Relaxed structures: GeSi11

In GeSi11, every Ge atom was replaced by C or Sn. Each began in the structure of GeSi11, and the atoms and the lattice relaxed within its symmetry.

CSi11 (Cm), relaxed in PBE (VASP):
{"group": "Cm", "cell": {"a": 12.384, "b": 3.735, "c": 10.588, "beta": 115.07}, "sites": [["C", "2a", 0.0026, 0, 0.2524], ["Si", "2a", 0.0046, 0.5, 0.1559], ["Si", "2a", 0.1481, 0, 0.4253], ["Si", "2a", 0.1607, 0.5, 0.5682], ["Si", "2a", 0.1614, 0, 0.9648], ["Si", "2a", 0.1712, 0.5, 0.0992], ["Si", "2a", 0.3286, 0.5, 0.792], ["Si", "2a", 0.3331, 0, 0.4034], ["Si", "2a", 0.3361, 0, 0.9304], ["Si", "2a", 0.3607, 0.5, 0.2874], ["Si", "2a", 0.4948, 0, 0.6203], ["Si", "2a", 0.498, 0.5, 0.7507]]}

SnSi11 (Cm), held on the lattice of GeSi11, relaxed in PBE (VASP):
{"group": "Cm", "cell": {"a": 12.871, "b": 3.883, "c": 10.974, "beta": 115.23}, "sites": [["Si", "2a", 0.001, 0, 0.7502], ["Si", "2a", 0.0016, 0.5, 0.627], ["Si", "2a", 0.1672, 0.5, 0.0776], ["Si", "2a", 0.1689, 0.5, 0.5904], ["Si", "2a", 0.1695, 0, 0.956], ["Si", "2a", 0.1756, 0, 0.4754], ["Si", "2a", 0.3197, 0.5, 0.295], ["Si", "2a", 0.3313, 0, 0.9087], ["Si", "2a", 0.3326, 0, 0.4226], ["Si", "2a", 0.335, 0.5, 0.7909], ["Si", "2a", 0.4984, 0, 0.1052], ["Sn", "2a", 0.4992, 0.5, 0.2508]]}
